Relaxed structures: Sr3AlO4F

In Sr3AlO4F, one Sr atom in 12 (10-fold site) was replaced by K, Ca or La. All runs used one cell of 36 atoms, in which the atoms and the lattice relaxed.

K substituting for Sr (10-fold site) in Sr3AlO4F (I4/mcm), 1 in 12, spin-polarized, relaxed in r2SCAN (VASP):
{"group": "P422", "cell": {"a": 6.829, "c": 11.131}, "sites": [["Al", "2e", 0, 0.5, 0], ["Al", "2f", 0, 0.5, 0.5], ["F", "2g", 0, 0, 0.261], ["F", "2h", 0.5, 0.5, 0.2583], ["K", "1a", 0, 0, 0], ["O", "8p", 0.1414, 0.359, 0.6012], ["O", "8p", 0.1489, 0.3723, 0.896], ["Sr", "1b", 0, 0, 0.5], ["Sr", "1c", 0.5, 0.5, 0], ["Sr", "1d", 0.5, 0.5, 0.5], ["Sr", "8p", 0.1697, 0.3283, 0.2494]]}

K substituting for Sr (10-fold site) in Sr3AlO4F (I4/mcm), 1 in 12, spin-polarized, relaxed in PBEsol (VASP):
{"group": "P422", "cell": {"a": 6.786, "c": 11.109}, "sites": [["Al", "2e", 0, 0.5, 0], ["Al", "2f", 0, 0.5, 0.5], ["F", "2g", 0, 0, 0.2614], ["F", "2h", 0.5, 0.5, 0.2597], ["K", "1a", 0, 0, 0], ["O", "8p", 0.1429, 0.3577, 0.6018], ["O", "8p", 0.1507, 0.3717, 0.895], ["Sr", "1b", 0, 0, 0.5], ["Sr", "1c", 0.5, 0.5, 0], ["Sr", "1d", 0.5, 0.5, 0.5], ["Sr", "8p", 0.1697, 0.3287, 0.249]]}

Ca substituting for Sr (10-fold site) in Sr3AlO4F (I4/mcm), 1 in 12, relaxed in r2SCAN (VASP):
36
Lattice="-6.779 0 -0.0003 0 -6.7797 -0.0002 0.0004 0.0004 11.1419" pbc="T T T"
Sr -4.552 -5.625 0.019
Sr -1.162 -4.538 0.019
Sr -5.638 -2.235 0.019
Sr -2.249 -1.148 0.019
F -3.4 -3.387 0.309
O -2.264 -5.991 1.685
O -6.004 -4.52 1.684
O -0.797 -2.254 1.684
O -4.532 -0.782 1.683
Ca -0.013 -6.777 2.606
Al -3.399 -6.776 2.804
Al -0.01 -3.387 2.805
Sr -3.398 -3.385 2.923
O -4.198 -5.673 3.933
O -1.113 -4.185 3.934
O -5.686 -2.587 3.932
O -2.6 -1.099 3.933
F -0.01 -6.776 5.134
Sr -2.237 -5.634 5.562
Sr -5.647 -4.549 5.561
Sr -1.152 -2.223 5.562
Sr -4.563 -1.139 5.561
F -3.4 -3.386 5.825
O -4.466 -5.919 7.237
O -0.867 -4.453 7.237
O -5.932 -2.32 7.237
O -2.333 -0.853 7.237
Sr -0.009 -6.776 8.338
Al -3.399 -6.776 8.366
Sr -3.4 -3.385 8.404
Al -0.01 -3.387 8.367
O -2.536 -5.724 9.508
O -5.737 -4.25 9.508
O -1.063 -2.523 9.508
O -4.263 -1.05 9.508
F -0.01 -6.777 10.926

Ca substituting for Sr (10-fold site) in Sr3AlO4F (I4/mcm), 1 in 12, relaxed in PBEsol (VASP):
36
Lattice="-6.7497 0.0001 -0.0002 0.0001 -6.7498 0 0.0003 0 11.1136" pbc="T T T"
Sr -4.534 -5.597 0.018
Sr -1.159 -4.521 0.018
Sr -5.611 -2.222 0.019
Sr -2.236 -1.146 0.019
F -3.385 -3.372 0.353
O -2.231 -5.981 1.672
O -5.994 -4.526 1.672
O -0.776 -2.217 1.672
O -4.54 -0.763 1.672
Ca -0.011 -6.746 2.577
Al -3.385 -6.747 2.798
Al -0.01 -3.372 2.798
Sr -3.385 -3.373 2.93
O -4.163 -5.624 3.934
O -1.132 -4.15 3.935
O -5.637 -2.594 3.935
O -2.607 -1.119 3.935
F -0.01 -6.747 5.069
Sr -2.223 -5.607 5.547
Sr -5.62 -4.534 5.547
Sr -1.15 -2.21 5.547
Sr -4.547 -1.136 5.547
F -3.385 -3.372 5.856
O -4.473 -5.909 7.21
O -0.847 -4.46 7.211
O -5.922 -2.283 7.21
O -2.296 -0.835 7.211
Al -3.385 -6.747 8.345
Sr -0.01 -6.747 8.302
Al -0.01 -3.372 8.345
Sr -3.385 -3.372 8.399
O -2.541 -5.673 9.494
O -5.686 -4.215 9.494
O -1.084 -2.528 9.494
O -4.229 -1.071 9.494
F -0.01 -6.746 10.851

La substituting for Sr (10-fold site) in Sr3AlO4F (I4/mcm), 1 in 12, spin-polarized, relaxed in r2SCAN (VASP):
{"group": "P4", "cell": {"a": 6.782, "c": 11.185}, "sites": [["Al", "2c", 0, 0.5, 0.25], ["Al", "2c", 0, 0.5, 0.7497], ["F", "1a", 0, 0, 0.0177], ["F", "1a", 0, 0, 0.5107], ["F", "1b", 0.5, 0.5, 0.4889], ["F", "1b", 0.5, 0.5, 0.9899], ["La", "1b", 0.5, 0.5, 0.2438], ["O", "4d", 0.1314, 0.3467, 0.3503], ["O", "4d", 0.1344, 0.6492, 0.8516], ["O", "4d", 0.1493, 0.3651, 0.6483], ["O", "4d", 0.1584, 0.6254, 0.149], ["Sr", "1a", 0, 0, 0.2572], ["Sr", "1a", 0, 0, 0.7495], ["Sr", "1b", 0.5, 0.5, 0.7469], ["Sr", "4d", 0.1674, 0.3308, 0.9985], ["Sr", "4d", 0.1681, 0.6679, 0.5001]]}

La substituting for Sr (10-fold site) in Sr3AlO4F (I4/mcm), 1 in 12, spin-polarized, relaxed in PBEsol (VASP):
{"group": "P4", "cell": {"a": 6.739, "c": 11.182}, "sites": [["Al", "2c", 0, 0.5, 0.2503], ["Al", "2c", 0, 0.5, 0.7497], ["F", "1a", 0, 0, 0.0276], ["F", "1a", 0, 0, 0.516], ["F", "1b", 0.5, 0.5, 0.4774], ["F", "1b", 0.5, 0.5, 0.9808], ["La", "1b", 0.5, 0.5, 0.242], ["O", "4d", 0.1295, 0.342, 0.3509], ["O", "4d", 0.1302, 0.6552, 0.8524], ["O", "4d", 0.1551, 0.3688, 0.6476], ["O", "4d", 0.1676, 0.6178, 0.1489], ["Sr", "1a", 0, 0, 0.2609], ["Sr", "1a", 0, 0, 0.7507], ["Sr", "1b", 0.5, 0.5, 0.7463], ["Sr", "4d", 0.1679, 0.6677, 0.5006], ["Sr", "4d", 0.168, 0.3301, 0.9981]]}
